Relaxed structures: SnHgS2

Films of SnHgS2 with (100) faces were cut to different thicknesses. Each has the bulk's composition, and bare surfaces. Indices refer to the conventional cell of the ordered crystal (P-1). The in-plane lattice was held at the bulk's, and all atoms relaxed.

SnHgS2 (P-1), relaxed in PBEsol (our DFT code):
{"group": "P-1", "cell": {"a": 3.776, "b": 5.34, "c": 9.53, "alpha": 76.19, "beta": 83.26, "gamma": 87.96}, "sites": [["Hg", "2i", 0.142, 0.2874, 0.0675], ["S", "2i", 0.2245, 0.7037, 0.6083], ["S", "2i", 0.3358, 0.8587, 0.1888], ["Sn", "2i", 0.2158, 0.2041, 0.6079]]}

SnHgS2 (P-1), relaxed in LDA (CP2K):
{"group": "P-1", "cell": {"a": 3.732, "b": 5.34, "c": 9.27, "alpha": 76.54, "beta": 83.2, "gamma": 88.15}, "sites": [["Hg", "2i", 0.1595, 0.2911, 0.0647], ["S", "2i", 0.2234, 0.7053, 0.6106], ["S", "2i", 0.3365, 0.8545, 0.1852], ["Sn", "2i", 0.2183, 0.2065, 0.6083]]}

The (100) surface of SnHgS2 (P-1), 3.7 Å film, relaxed in r2SCAN (our DFT code):
8
Lattice="9.7802 0.0258 0 -1.2943 5.1835 0 0 0 15.5199" pbc="T T F"
S 7.179 4.587 6.282
S 3.363 3.603 6.801
Hg 9.172 1.484 7.257
Sn 3.874 1.005 7.535
Sn 5.523 4.15 7.985
Hg 0.224 3.67 8.263
S 6.034 1.552 8.719
S 2.218 0.567 9.238

The (100) surface of SnHgS2 (P-1), 3.7 Å film, relaxed in PBEsol (our DFT code):
8
Lattice="9.5303 -0.0002 0 -1.2751 5.1857 0 0 0 15.5199" pbc="T T F"
S 7.065 4.538 6.301
S 3.226 3.601 6.807
Hg 8.967 1.437 7.281
Sn 3.759 1.003 7.525
Sn 5.384 4.126 7.995
Hg 0.176 3.692 8.239
S 5.917 1.528 8.713
S 2.078 0.59 9.219

The (100) surface of SnHgS2 (P-1), 3.7 Å film, relaxed in LDA (CP2K):
8
Lattice="9.267 -0.0009 0 -1.2406 5.1945 0 0 0 15.5199" pbc="T T F"
S 6.941 4.508 6.342
S 3.116 3.605 6.824
Hg 8.754 1.414 7.317
Sn 3.638 1.033 7.512
Sn 5.252 4.103 8.008
Hg 0.136 3.722 8.203
S 5.774 1.531 8.695
S 1.949 0.629 9.178

The (100) surface of SnHgS2 (P-1), 7.5 Å film, relaxed in r2SCAN (our DFT code):
16
Lattice="9.7802 0.0258 0 -1.2943 5.1835 0 0 0 19.2697" pbc="T T F"
S 7.213 4.605 6.475
S 3.579 3.672 6.796
Sn 4.052 1.068 7.047
Hg 9.319 1.465 7.387
Sn 5.575 4.216 8.263
Hg 0.466 3.641 8.366
S 5.958 1.497 8.746
S 2.49 0.688 9.063
S 7.362 4.439 10.207
S 3.894 3.63 10.524
Hg 9.386 1.486 10.903
Sn 4.277 0.911 11.007
Hg 0.534 3.662 11.883
Sn 5.8 4.059 12.223
S 6.273 1.456 12.474
S 2.639 0.522 12.794

The (100) surface of SnHgS2 (P-1), 7.5 Å film, relaxed in PBEsol (our DFT code):
16
Lattice="9.5303 -0.0002 0 -1.2751 5.1857 0 0 0 19.2697" pbc="T T F"
S 7.066 4.565 6.501
S 3.419 3.664 6.792
Sn 3.932 1.064 7.071
Hg 9.075 1.427 7.443
Sn 5.408 4.185 8.276
Hg 0.381 3.658 8.416
S 5.831 1.489 8.778
S 2.37 0.701 9.074
S 7.217 4.398 10.196
S 3.756 3.611 10.491
Hg -0.325 1.442 10.853
Sn 4.179 0.915 10.994
Hg 0.512 3.673 11.827
Sn 5.654 4.036 12.199
S 6.167 1.436 12.478
S 2.521 0.535 12.769

The (100) surface of SnHgS2 (P-1), 7.5 Å film, relaxed in LDA (CP2K) (doubtful: this method may have relaxed the cell to another structure than the given one):
16
Lattice="9.267 -0.0009 0 -1.2406 5.1945 0 0 0 19.2697" pbc="T T F"
S 6.791 4.483 6.681
Sn 3.719 1.058 6.793
S 3.236 3.634 7.35
Hg 8.708 1.408 7.528
S 5.589 1.441 8.542
Hg 0.291 3.651 8.475
Sn 5.289 4.105 8.545
S 2.227 0.742 8.95
S 7.095 4.366 10.32
Sn 4.032 1.003 10.725
S 3.732 3.667 10.728
Hg -0.237 1.458 10.795
Hg 0.614 3.7 11.742
S 6.086 1.473 11.92
Sn 5.602 4.05 12.477
S 2.53 0.625 12.589

The (100) surface of SnHgS2 (P-1), 11.2 Å film, relaxed in r2SCAN (our DFT code):
24
Lattice="9.7802 0.0258 0 -1.2943 5.1835 0 0 0 23.0196" pbc="T T F"
S 7.305 4.549 6.509
S 3.567 3.624 6.639
Sn 4.082 1.027 6.915
Hg 9.315 1.424 7.46
Sn 5.558 4.125 8.201
Hg 0.484 3.609 8.405
S 6.054 1.489 8.557
S 2.552 0.682 8.997
S 7.474 4.471 10.295
S 3.837 3.607 10.624
Sn 4.441 0.995 10.777
Hg -0.234 1.447 11.017
Hg 0.762 3.627 12.003
Sn 5.866 4.105 12.243
S 6.47 1.493 12.396
S 2.834 0.629 12.724
S 7.755 4.418 14.022
S 4.253 3.611 14.462
Hg 0.043 1.465 14.615
Sn 4.749 0.975 14.819
Hg 0.993 3.676 15.559
Sn 6.226 4.073 16.105
S 6.74 1.476 16.381
S 3.002 0.551 16.51

The (100) surface of SnHgS2 (P-1), 11.2 Å film, relaxed in PBEsol (our DFT code):
24
Lattice="9.5303 -0.0002 0 -1.2751 5.1857 0 0 0 23.0196" pbc="T T F"
S 7.169 4.5 6.613
S 3.436 3.616 6.67
Sn 3.958 1.012 6.95
Hg 9.04 1.392 7.589
Sn 5.384 4.084 8.276
Hg 0.321 3.659 8.509
S 5.937 1.473 8.59
S 2.405 0.719 9.008
S 7.308 4.433 10.3
S 3.691 3.593 10.605
Sn 4.325 0.989 10.757
Hg -0.222 1.45 10.989
Hg 0.722 3.622 12.03
Sn 5.706 4.082 12.262
S 6.34 1.478 12.415
S 2.722 0.639 12.72
S 7.626 4.353 14.011
S 4.094 3.598 14.429
Hg 0.179 1.413 14.511
Sn 4.647 0.987 14.743
Hg 0.991 3.679 15.431
Sn 6.073 4.059 16.07
S 6.595 1.456 16.35
S 2.862 0.571 16.407

The (100) surface of SnHgS2 (P-1), 11.2 Å film, relaxed in LDA (CP2K):
24
Lattice="9.267 -0.0009 0 -1.2406 5.1945 0 0 0 23.0196" pbc="T T F"
S 3.335 3.627 6.747
S 7.035 4.496 6.687
Sn 3.808 1.028 6.987
Hg 8.803 1.402 7.665
Sn 5.26 4.073 8.318
S 5.8 1.473 8.601
Hg 0.283 3.682 8.6
S 2.29 0.754 9.041
S 7.13 4.419 10.321
S 3.568 3.608 10.588
Sn 4.212 1.007 10.748
Hg -0.235 1.472 10.955
Hg 0.721 3.608 12.065
Sn 5.54 4.073 12.271
S 6.184 1.472 12.432
S 2.623 0.66 12.698
S 7.463 4.326 13.978
Hg 0.203 1.398 14.419
S 3.953 3.606 14.419
Sn 4.493 1.006 14.701
Hg 0.949 3.677 15.354
Sn 5.945 4.051 16.033
S 2.718 0.583 16.332
S 6.417 1.452 16.272
